Relaxed structures: PdTe2

In PdTe2, one Te atom in 16 was replaced by S, Cl or Bi. All runs used one cell of 24 atoms, in which the atoms and the lattice relaxed.

PdTe2 (Pa-3), relaxed in r2SCAN (VASP):
{"group": "Pa-3", "cell": {"a": 6.653}, "sites": [["Pd", "4b", 0, 0, 0.5], ["Te", "8c", 0.1296, 0.1296, 0.1296]]}

S substituting for Te in PdTe2 (Pa-3), 1 in 16, relaxed in r2SCAN (VASP):
{"group": "R3", "cell": {"a": 9.35, "c": 22.964}, "sites": [["Pd", "3a", 0, 0, 0.5006], ["Pd", "3a", 0, 0, 0.9997], ["Pd", "9b", 0.01, 0.5044, 0.4992], ["Pd", "9b", 0.1672, 0.8322, 0.334], ["S", "3a", 0, 0, 0.8065], ["Te", "3a", 0, 0, 0.1818], ["Te", "3a", 0, 0, 0.3154], ["Te", "3a", 0, 0, 0.6952], ["Te", "9b", 0.0044, 0.7534, 0.9369], ["Te", "9b", 0.0069, 0.7528, 0.4387], ["Te", "9b", 0.0849, 0.4155, 0.7294], ["Te", "9b", 0.0851, 0.4127, 0.2288]]}

S substituting for Te in PdTe2 (Pa-3), 1 in 16, relaxed in PBEsol (VASP):
{"group": "R3", "cell": {"a": 9.196, "c": 22.753}, "sites": [["Pd", "3a", 0, 0, 0.0002], ["Pd", "3a", 0, 0, 0.5004], ["Pd", "9b", 0.0163, 0.5076, 0.4991], ["Pd", "9b", 0.1673, 0.8321, 0.3334], ["S", "3a", 0, 0, 0.8119], ["Te", "3a", 0, 0, 0.1804], ["Te", "3a", 0, 0, 0.3157], ["Te", "3a", 0, 0, 0.6916], ["Te", "9b", 0.0089, 0.7561, 0.9376], ["Te", "9b", 0.0126, 0.7559, 0.439], ["Te", "9b", 0.087, 0.4119, 0.7292], ["Te", "9b", 0.0879, 0.4102, 0.2282]]}

Cl substituting for Te in PdTe2 (Pa-3), 1 in 16, relaxed in r2SCAN (VASP):
{"group": "R3", "cell": {"a": 9.354, "c": 23.26}, "sites": [["Cl", "3a", 0, 0, 0.8234], ["Pd", "3a", 0, 0, 0.0012], ["Pd", "3a", 0, 0, 0.4994], ["Pd", "9b", 0.0032, 0.5023, 0.9989], ["Pd", "9b", 0.167, 0.3353, 0.8346], ["Te", "3a", 0, 0, 0.1857], ["Te", "3a", 0, 0, 0.3115], ["Te", "3a", 0, 0, 0.6771], ["Te", "9b", 0.0031, 0.7521, 0.9375], ["Te", "9b", 0.0043, 0.7495, 0.4376], ["Te", "9b", 0.0815, 0.4128, 0.7305], ["Te", "9b", 0.0851, 0.4149, 0.2282]]}

Cl substituting for Te in PdTe2 (Pa-3), 1 in 16, relaxed in PBEsol (VASP):
{"group": "R3", "cell": {"a": 9.224, "c": 22.871}, "sites": [["Cl", "3a", 0, 0, 0.8232], ["Pd", "3a", 0, 0, 0.0014], ["Pd", "3a", 0, 0, 0.4999], ["Pd", "9b", 0.0024, 0.5014, 0.5003], ["Pd", "9b", 0.0027, 0.502, 0.9993], ["Te", "3a", 0, 0, 0.1821], ["Te", "3a", 0, 0, 0.3136], ["Te", "3a", 0, 0, 0.6787], ["Te", "9b", 0.0091, 0.7553, 0.9384], ["Te", "9b", 0.0104, 0.7541, 0.4387], ["Te", "9b", 0.0844, 0.4099, 0.7293], ["Te", "9b", 0.0874, 0.4112, 0.2278]]}

Bi substituting for Te in PdTe2 (Pa-3), 1 in 16, relaxed in r2SCAN (VASP):
{"group": "R3", "cell": {"a": 9.455, "c": 22.942}, "sites": [["Bi", "3a", 0, 0, 0.6851], ["Pd", "3a", 0, 0, 0.5004], ["Pd", "3a", 0, 0, 0.9997], ["Pd", "9b", 0.0062, 0.5053, 0.9998], ["Pd", "9b", 0.165, 0.3339, 0.834], ["Te", "3a", 0, 0, 0.1845], ["Te", "3a", 0, 0, 0.311], ["Te", "3a", 0, 0, 0.8155], ["Te", "9b", 0.0036, 0.2542, 0.9393], ["Te", "9b", 0.0064, 0.2535, 0.4381], ["Te", "9b", 0.0846, 0.6709, 0.2286], ["Te", "9b", 0.0862, 0.6735, 0.7282]]}

Bi substituting for Te in PdTe2 (Pa-3), 1 in 16, relaxed in PBEsol (VASP):
{"group": "R3", "cell": {"a": 9.335, "c": 22.603}, "sites": [["Bi", "3a", 0, 0, 0.6841], ["Pd", "3a", 0, 0, 0.5003], ["Pd", "3a", 0, 0, 0.9996], ["Pd", "9b", 0.0071, 0.5057, 0.9998], ["Pd", "9b", 0.1654, 0.3335, 0.834], ["Te", "3a", 0, 0, 0.1824], ["Te", "3a", 0, 0, 0.3127], ["Te", "3a", 0, 0, 0.817], ["Te", "9b", 0.0083, 0.2563, 0.9399], ["Te", "9b", 0.0108, 0.2557, 0.439], ["Te", "9b", 0.0875, 0.6764, 0.2278], ["Te", "9b", 0.0883, 0.6776, 0.7275]]}
